Relaxed structures: MgInSnSb

A uniaxial stress strained MgInSnSb along [001]. Positive strain is tensile. Indices refer to the conventional cell of the ordered crystal (P4mm). The atoms and the rest of the lattice relaxed, so that the only stress is the imposed one.

MgInSnSb (P4mm), relaxed in PBEsol (GPAW):
{"group": "P4mm", "cell": {"a": 3.352, "c": 8.803}, "sites": [["In", "1a", 0, 0, 0.4878], ["Mg", "1a", 0, 0, 0.9884], ["Sb", "1b", 0.5, 0.5, 0.7611], ["Sn", "1b", 0.5, 0.5, 0.2231]]}

MgInSnSb (P4mm), relaxed in r2SCAN-L (VASP):
{"group": "P4mm", "cell": {"a": 3.348, "c": 9.307}, "sites": [["In", "1a", 0, 0, 0.4839], ["Mg", "1a", 0, 0, 0.9882], ["Sb", "1b", 0.5, 0.5, 0.777], ["Sn", "1b", 0.5, 0.5, 0.2112]]}

MgInSnSb (P4mm), -1.5% uniaxial strain along [001], relaxed in r2SCAN (VASP):
{"group": "P4mm", "cell": {"a": 3.379, "c": 8.975}, "sites": [["In", "1a", 0, 0, 0.4855], ["Mg", "1a", 0, 0, 0.9882], ["Sb", "1b", 0.5, 0.5, 0.7685], ["Sn", "1b", 0.5, 0.5, 0.2181]]}

MgInSnSb (P4mm), -1.5% uniaxial strain along [001], relaxed in PBEsol (GPAW):
{"group": "P4mm", "cell": {"a": 3.371, "c": 8.672}, "sites": [["In", "1a", 0, 0, 0.4875], ["Mg", "1a", 0, 0, 0.9888], ["Sb", "1b", 0.5, 0.5, 0.7604], ["Sn", "1b", 0.5, 0.5, 0.2236]]}

MgInSnSb (P4mm), -0.75% uniaxial strain along [001], relaxed in r2SCAN (VASP):
{"group": "P4mm", "cell": {"a": 3.371, "c": 9.043}, "sites": [["In", "1a", 0, 0, 0.4854], ["Mg", "1a", 0, 0, 0.9879], ["Sb", "1b", 0.5, 0.5, 0.7696], ["Sn", "1b", 0.5, 0.5, 0.2174]]}

MgInSnSb (P4mm), -0.75% uniaxial strain along [001], relaxed in PBEsol (GPAW):
{"group": "P4mm", "cell": {"a": 3.361, "c": 8.738}, "sites": [["In", "1a", 0, 0, 0.4875], ["Mg", "1a", 0, 0, 0.9887], ["Sb", "1b", 0.5, 0.5, 0.7607], ["Sn", "1b", 0.5, 0.5, 0.2234]]}

MgInSnSb (P4mm), +0.75% uniaxial strain along [001], relaxed in r2SCAN (VASP):
{"group": "P4mm", "cell": {"a": 3.354, "c": 9.18}, "sites": [["In", "1a", 0, 0, 0.485], ["Mg", "1a", 0, 0, 0.9878], ["Sb", "1b", 0.5, 0.5, 0.7722], ["Sn", "1b", 0.5, 0.5, 0.2153]]}

MgInSnSb (P4mm), +0.75% uniaxial strain along [001], relaxed in PBEsol (GPAW):
{"group": "P4mm", "cell": {"a": 3.343, "c": 8.87}, "sites": [["In", "1a", 0, 0, 0.4879], ["Mg", "1a", 0, 0, 0.9881], ["Sb", "1b", 0.5, 0.5, 0.7618], ["Sn", "1b", 0.5, 0.5, 0.2226]]}

MgInSnSb (P4mm), +0.75% uniaxial strain along [001], relaxed in r2SCAN-L (VASP):
{"group": "P4mm", "cell": {"a": 3.346, "c": 9.378}, "sites": [["In", "1a", 0, 0, 0.483], ["Mg", "1a", 0, 0, 0.9888], ["Sb", "1b", 0.5, 0.5, 0.7785], ["Sn", "1b", 0.5, 0.5, 0.2099]]}

MgInSnSb (P4mm), +1.5% uniaxial strain along [001], relaxed in r2SCAN (VASP):
{"group": "P4mm", "cell": {"a": 3.343, "c": 9.248}, "sites": [["In", "1a", 0, 0, 0.4843], ["Mg", "1a", 0, 0, 0.9882], ["Sb", "1b", 0.5, 0.5, 0.7736], ["Sn", "1b", 0.5, 0.5, 0.2143]]}

MgInSnSb (P4mm), +1.5% uniaxial strain along [001], relaxed in PBEsol (GPAW):
{"group": "P4mm", "cell": {"a": 3.335, "c": 8.936}, "sites": [["In", "1a", 0, 0, 0.4881], ["Mg", "1a", 0, 0, 0.9877], ["Sb", "1b", 0.5, 0.5, 0.7624], ["Sn", "1b", 0.5, 0.5, 0.2221]]}

MgInSnSb (P4mm), +1.5% uniaxial strain along [001], other dimensions held, relaxed in r2SCAN (VASP):
{"group": "P4mm", "cell": {"a": 3.363, "c": 9.248}, "sites": [["In", "1a", 0, 0, 0.4843], ["Mg", "1a", 0, 0, 0.9878], ["Sb", "1b", 0.5, 0.5, 0.774], ["Sn", "1b", 0.5, 0.5, 0.2143]]}

MgInSnSb (P4mm), +1.5% uniaxial strain along [001], other dimensions held, relaxed in PBEsol (GPAW):
{"group": "P4mm", "cell": {"a": 3.352, "c": 8.936}, "sites": [["In", "1a", 0, 0, 0.488], ["Mg", "1a", 0, 0, 0.9877], ["Sb", "1b", 0.5, 0.5, 0.7625], ["Sn", "1b", 0.5, 0.5, 0.2222]]}

MgInSnSb (P4mm), +1.5% uniaxial strain along [001], other dimensions held, relaxed in r2SCAN-L (VASP):
{"group": "P4mm", "cell": {"a": 3.348, "c": 9.448}, "sites": [["In", "1a", 0, 0, 0.4821], ["Mg", "1a", 0, 0, 0.989], ["Sb", "1b", 0.5, 0.5, 0.78], ["Sn", "1b", 0.5, 0.5, 0.2092]]}
